Relaxed structures: Ba4Zn2As3P

In Ba4Zn2As3P, every As atom was replaced by Sb or Bi. Each began in the structure of Ba4Zn2As3P, and the atoms and the lattice relaxed within its symmetry.

Ba4Zn2Sb3P (Cm), relaxed in PBEsol:
{"group": "Cm", "cell": {"a": 15.249, "b": 6.762, "c": 7.054, "beta": 115.52}, "sites": [["Ba", "2a", 0.1333, 0.5, 0.4482], ["Ba", "2a", 0.1359, 0, 0.8348], ["Ba", "2a", 0.3529, 0.5, 0.1445], ["Ba", "2a", 0.3684, 0, 0.5738], ["P", "2a", 0.1037, 0.5, 0.9005], ["Sb", "2a", 0.1125, 0, 0.3107], ["Sb", "2a", 0.388, 0, 0.1008], ["Sb", "2a", 0.3904, 0.5, 0.687], ["Zn", "4b", 0.0074, 0.2652, 0.9999]]}

Ba4Zn2Bi3P (Cm), relaxed in PBEsol:
{"group": "Cm", "cell": {"a": 15.369, "b": 6.86, "c": 7.154, "beta": 115.1}, "sites": [["Ba", "2a", 0.1312, 0.5, 0.451], ["Ba", "2a", 0.1344, 0, 0.8331], ["Ba", "2a", 0.3515, 0.5, 0.1397], ["Ba", "2a", 0.3702, 0, 0.5796], ["Bi", "2a", 0.1154, 0, 0.3128], ["Bi", "2a", 0.3855, 0, 0.1041], ["Bi", "2a", 0.3885, 0.5, 0.6831], ["P", "2a", 0.1036, 0.5, 0.8964], ["Zn", "4b", 0.0098, 0.2708, 0.0001]]}

Ba4Zn2Bi3P (Cm), relaxed in r2SCAN:
{"group": "Cm", "cell": {"a": 15.629, "b": 6.969, "c": 7.253, "beta": 115.33}, "sites": [["Ba", "2a", 0.1322, 0.5, 0.45], ["Ba", "2a", 0.135, 0, 0.8356], ["Ba", "2a", 0.3526, 0.5, 0.1407], ["Ba", "2a", 0.3692, 0, 0.5762], ["Bi", "2a", 0.1137, 0, 0.3123], ["Bi", "2a", 0.3864, 0, 0.102], ["Bi", "2a", 0.3894, 0.5, 0.6836], ["P", "2a", 0.1027, 0.5, 0.901], ["Zn", "4b", 0.0094, 0.271, 0.9993]]}

Ba4Zn2Sb3P (Cm), held on the lattice of Ba4Zn2As3P, relaxed in HSE06:
{"group": "Cm", "cell": {"a": 15.004, "b": 6.542, "c": 6.894, "beta": 116.7}, "sites": [["Ba", "2a", 0.1345, 0.5, 0.4619], ["Ba", "2a", 0.1363, 0, 0.8319], ["Ba", "2a", 0.3505, 0.5, 0.1462], ["Ba", "2a", 0.3669, 0, 0.563], ["P", "2a", 0.1066, 0.5, 0.9016], ["Sb", "2a", 0.1145, 0, 0.3183], ["Sb", "2a", 0.3864, 0, 0.0956], ["Sb", "2a", 0.3887, 0.5, 0.6802], ["Zn", "4b", 0.0078, 0.2639, 0.0006]]}

Ba4Zn2Sb3P (Cm), held on the lattice of Ba4Zn2As3P, relaxed in PBEsol:
{"group": "Cm", "cell": {"a": 14.825, "b": 6.45, "c": 6.79, "beta": 116.56}, "sites": [["Ba", "2a", 0.1338, 0.5, 0.461], ["Ba", "2a", 0.1357, 0, 0.832], ["Ba", "2a", 0.3505, 0.5, 0.1446], ["Ba", "2a", 0.3674, 0, 0.5652], ["P", "2a", 0.1069, 0.5, 0.9016], ["Sb", "2a", 0.1156, 0, 0.319], ["Sb", "2a", 0.3859, 0, 0.096], ["Sb", "2a", 0.3883, 0.5, 0.6788], ["Zn", "4b", 0.008, 0.264, 0.0009]]}

Ba4Zn2Sb3P (Cm), held on the lattice of Ba4Zn2As3P, relaxed in r2SCAN:
{"group": "Cm", "cell": {"a": 15.023, "b": 6.54, "c": 6.887, "beta": 116.65}, "sites": [["Ba", "2a", 0.1347, 0.5, 0.4618], ["Ba", "2a", 0.1365, 0, 0.8326], ["Ba", "2a", 0.3505, 0.5, 0.1461], ["Ba", "2a", 0.3664, 0, 0.5624], ["P", "2a", 0.1062, 0.5, 0.9037], ["Sb", "2a", 0.1138, 0, 0.3168], ["Sb", "2a", 0.3869, 0, 0.0952], ["Sb", "2a", 0.3893, 0.5, 0.6808], ["Zn", "4b", 0.0078, 0.2644, 0.0002]]}
